Monoclinic Mg2Pb2S2TeSe from first principles

Mg2Pb2S2TeSe was built from MgCdSSe (Pmc21; itself made from CdSe by substitution) by replacing 50% of the Se by Te in an ordered pattern, then replacing Cd by Pb.

Method
VASP relaxed the cell in HSE06, with PBE PAW potentials (Mg, S, Se, Te_GW, Pb_d), a 450 eV cutoff, Gaussian smearing of 0.02 eV, 25% exact exchange screened at 0.2 1/Å, and energies, forces and stresses corrected to twice the k-points along each axis by r2SCAN's change. A copy was also relaxed with r2SCAN (VASP).

Computing times, on virtual CPUs of a shared Intel Xeon server
Method | k-points | One run
HSE06 (VASP) | 3×2×2 | not given
r2SCAN (VASP) | 6×4×4 | not given
SCAN (GPAW) | 6×4×4 | 4.5 min on 8 CPUs
mTASK (VASP) | 6×4×4 | not given
SOGGA11-X (VASP) | 3×2×2 | not given
HSE06+BSE (VASP) | 7×4×4 | not given
One run is the wall time to compute the 8-atom cell from scratch, at fixed geometry with those k-points, plus any analysis of its bands, orbitals and charges, which differs between methods. Semilocal runs correct the energies, forces and stresses of HSE06 (VASP) for a coarse k-mesh, and a single run's time leaves them out. The time of a method with +BSE in its name includes its semilocal bands and screening, but not the run whose gap it borrows.

The cell's proportions changed by 27% as it relaxed. A machine-learned potential finds that this structure, once disturbed, distorts and gains at least 35 meV per atom. Spin-orbit coupling is left out of the properties listed below, though the crystal holds Pb and Te. The formation energy's elemental references include the S8 molecule. Optical values are for the mean permittivity over polarisations, from direct transitions, broadened by 0.1 eV or more, and lack excitons, local fields and phonons. They have a k-mesh of their own (10×6×6), which can leave them a few per cent off. For HSE06 they come from its own bands, often on a coarser mesh. The onset of absorption is not the band gap. In tests on known crystals, it was typically 23% too low in PBEsol and 8% too low in r2SCAN, but 9% too high with the hybrid HSE06. The HSE06 k-mesh is coarse, which can put its gap about 0.1 eV off.

Structure
data_Mg2Pb2S2TeSe
_symmetry_space_group_name_H-M 'Pm'
_symmetry_Int_Tables_number 6
_cell_length_a 6.525
_cell_length_b 4.404
_cell_length_c 8.809
_cell_angle_alpha 90
_cell_angle_beta 90.85
_cell_angle_gamma 90
loop_
_atom_site_label
_atom_site_fract_x
_atom_site_fract_y
_atom_site_fract_z
Mg1 0.4875 0.5 0.8748
Mg2 0.9995 0.5 0.1403
S1 0.1111 0.5 0.8737
S2 0.6206 0.5 0.1317
Te1 0.5887 0 0.7004
Se1 0.0945 0 0.2849
Pb1 0.0617 0 0.6819
Pb2 0.533 0 0.3122

Properties
Property | Method and value
Band gap (eV) | HSE06 gives 1.99, r2SCAN gives 1.76
Formation energy (eV/atom) | HSE06 gives −0.880, r2SCAN gives −0.949
Volume per atom (Å³) | HSE06 gives 31.64, r2SCAN gives 31.57
Onset of strong absorption (10 per μm), in eV | HSE06 gives 2.70, r2SCAN gives 2.43

In HSE06 the gap is indirect. SOGGA11-X typically makes a semiconductor's gap 1.6 eV too wide. The hybrid SOGGA11-X in the program VASP disagrees on the band gap, giving 3.46 eV. mTASK in the program VASP disagrees on the band gap, giving 2.65 eV. Excitons were added by the Bethe-Salpeter equation (HSE06+BSE, in VASP), on r2SCAN bands moved rigidly to the gap of HSE06. In tests, such excitons' binding energies lay 10 to 90% above those of published calculations. The ions are held still. In a polar crystal their screening weakens the real binding, at times severalfold if it is well under 1 eV. HSE06's gap is often 1 to 3 eV too narrow in a wide-gap crystal, and about 1 eV in a thin film, which puts the excitons too low by as much, and an index up to 15% too high. In HSE06+BSE, the lowest direct exciton's binding energy is 0.34 eV, the lowest bright exciton's energy is 1.92 eV and the onset of strong absorption is 1.75 eV. The binding energy counts from the smallest direct gap, and that exciton is bright.

Stability
At 0 K, the machine-learned potential PET-OMat-S finds almost no stiffness against one strain.